Computed properties of Au2SnInSb (P3m1)

This crystal was modelled from Au2AgInSb (P3m1; itself made from Au3In2 by substitution) by replacing Ag by Sn.

We optimised the atoms and lattice with plane-wave r2SCAN in our DFT code, keeping the symmetry. For comparison we relaxed it with the hybrid HSE06 (our DFT code).

Computing times, on virtual CPUs of a shared AMD EPYC server
Method | k-points | One run
r2SCAN (our DFT code) | 9×9×5 | 58 s on 1 CPU
r2SCAN (VASP) | 9×9×5 | not given
r2SCAN+SOC (our DFT code) | 9×9×5 | 1.8 min on 1 CPU
HSE06 (our DFT code) | 7×7×4 | 1.8 min on 2 CPUs
One run is the wall time to compute the 5-atom cell from scratch, at fixed geometry with those k-points, plus any analysis of its bands, orbitals and charges, which differs between methods.

The plasma energy is the unscreened one, from the bands' slopes on the Fermi surface, which was sampled on a fine grid of its own, and not on the k-mesh. It is not the plasmon's energy, which is shifted by transitions between bands. Among metals that have been measured, Drude fits to optical data mostly come within 10% of such values for simple and noble metals. They are up to about 40% lower for transition metals and their compounds, and lower still for strongly correlated ones. The mean over directions is a root mean square. Spin-orbit coupling can matter with Au: in tests on metals with 5d elements, it lowered the plasma energy by 5% typically and 17% at most. The product ρλ of resistivity and mean free path follows from the Fermi surface alone, which was sampled on a fine grid of its own, and not on the k-mesh. It assumes one mean free path λ for all electrons, and gives neither ρ nor λ by itself. The smaller it is, the less resistivity a thin film's or wire's surfaces add. As a guide to real films it is rough: among metals that have been measured, fits to resistivity against thickness match it for some, and are larger for most, at times tenfold. The mean over directions is a harmonic one. Spin-orbit coupling can matter with Au: in tests on W and Pt, it raised ρλ by 10 to 25%. HSE06 tends to make a metal's bands too wide and its moments too large, so a GGA is often nearer to measurement.

The crystal is trigonal (P3m1). Its primitive cell in fractional coordinates:
a, b, c = 4.468, 4.468, 7.074 Å; α, β, γ = 90°, 90°, 120°
Sn 0 0 0.3607
In 0.6667 0.3333 0.6429
Sb 0.3333 0.6667 0.997
Au 0 0 0.7808
Au 0.6667 0.3333 0.2187

Property | Method and value
Formation energy (eV/atom) | r2SCAN gives −0.069, HSE06 gives −0.059
Volume per atom (Å³) | r2SCAN gives 24.46, HSE06 gives 24.50
Drude plasma energy (mean over directions), in eV | r2SCAN gives 7.55
Resistivity times mean free path, ρλ (mean over directions), in 10⁻¹⁶ Ω m² | r2SCAN gives 10.0

It has no band gap in r2SCAN. It has none in HSE06 either. rVV10 in the program VASP disagrees on the volume per atom, giving 26.25 Å³.

At 0 K, PBEsol in our DFT code finds no imaginary vibration in a supercell of 160 atoms.